Relaxed structures: ZrNbCo4

In ZrNbCo4, a fraction x of the Co atoms was replaced by Fe. Every composition used one cell of 6 atoms with 4 of these sites, and the atoms and the lattice relaxed.

ZrNbCo4 (F-43m), spin-polarized, relaxed in PBEsol (VASP):
{"group": "F-43m", "cell": {"a": 6.718}, "sites": [["Co", "16e", 0.1252, 0.1252, 0.6252], ["Nb", "4c", 0.25, 0.25, 0.25], ["Zr", "4a", 0, 0, 0]]}

ZrNbFe4 (F-43m), spin-polarized, relaxed in PBEsol (VASP):
{"group": "F-43m", "cell": {"a": 6.809}, "sites": [["Fe", "16e", 0.1248, 0.1248, 0.6248], ["Nb", "4c", 0.25, 0.25, 0.25], ["Zr", "4a", 0, 0, 0]]}
